Crystal record: CaPbV2O6 (Amm2)

The starting structure is that of CaPbTi2O6 (Amm2), with Ti replaced by V.

Method
VASP relaxed the atoms and the lattice in PBE+U, with PBE PAW potentials (O, Ca_pv, V_pv, Pb_d), a 520 eV cutoff, Gaussian smearing of 0.05 eV, U = 3.25 eV on V d and 4×4×3 k-points along the computed cell's own vectors. r2SCAN was run once at that geometry, with no U, from the same starting spins. The spins are collinear and spin–orbit coupling is left out, so no moment has an orbital part. An atom's moment is the part within a sphere round it, so the atoms' moments needn't add up to the cell's. In a test, such moments on V to Ni lay typically 0.2 to 0.4 μB from measured ordered moments. In a test, a search of spin orders like the one below ended with antiparallel spins for three in four known antiferromagnets, and with parallel ones for seven in eight ferromagnets.

Computing times, on virtual CPUs of a shared Intel Xeon server
Method | k-points | Work | Runs | Total CPU time
PBE+U (VASP) | 4×4×3 | 1 cell of 20 atoms, relaxed | 9 | 3.4 h
r2SCAN (VASP) | 4×4×3 | 1 cell of 20 atoms, fixed geometry | 1 | 49 min
A total includes any relaxation, mostly from another method's geometry, and further runs for band edges, spin states, other properties or references, whose cells and meshes can differ.

The PBE+U formation energy is against the pure elements, each relaxed by the same method but with no U on V. It includes the fitted corrections of Wang et al. (2021) that the Materials Project uses: −0.687 eV for each O and −1.700 eV for each V. In a test on known compounds, such values lay typically 0.05 eV per atom from measured enthalpies, and over 0.18 in one case of ten. It doesn't show whether the crystal is stable against other compounds.

Structure
The crystal is orthorhombic (Amm2). Its 20-atom cell in extended XYZ format, in Å:
20
Lattice="0 3.7944 4.7079 0 -3.7944 4.7079 7.5131 0 0" pbc="T T T"
O 1.878 -2.255 5.152
O 1.878 2.255 5.152
O 0 1.873 2.757
O 0 -1.873 2.757
O 1.878 0 2.873
O 1.878 0 7.242
O 5.635 -2.255 5.152
O 5.635 2.255 5.152
O 3.757 1.873 2.757
O 3.757 -1.873 2.757
O 5.635 0 2.873
O 5.635 0 7.242
Ca 0 0 8.76
Ca 3.757 0 8.76
V 1.878 -1.938 6.836
V 1.878 1.938 6.836
V 5.635 -1.938 6.836
V 5.635 1.938 6.836
Pb 0 0 4.288
Pb 3.757 0 4.288

Spin moments in μB, in the same order of atoms:
PBE+U: −0.07 0.07 0.00 0.00 0.00 0.00 0.07 −0.07 0.00 0.00 0.00 0.00 0.00 0.00 1.01 −1.01 −1.01 1.01 0.00 0.00
r2SCAN: −0.08 0.08 0.00 0.00 0.00 0.00 0.08 −0.08 0.00 0.00 0.00 0.00 0.00 0.00 0.97 −0.97 −0.97 0.97 0.00 0.00

Results
Net spin moment of the 20-atom cell: PBE+U gives 0.00 μB, r2SCAN gives 0.00 μB
Formation energy: PBE+U gives −2.514 eV/atom
Volume: PBE+U gives 13.42 Å³ per atom

In PBE+U the state given has antiparallel spins that cancel, and a gap at the computed k-points. Its spins started with sizes of 3 μB on V. The cell was doubled to hold this order. The crystal was first relaxed from a start with parallel spins, and two other patterns of signs were then tried at that geometry. The lower lay 15 meV per atom of V below the first state, so it was relaxed in its turn and is the one given. The first had parallel spins, with a net moment of 4.00 μB for this cell. An order that wasn't tried may lie lower. The relaxation kept the symmetry of the atoms and their starting spins. Any distortions of under 0.02 Å were then averaged out.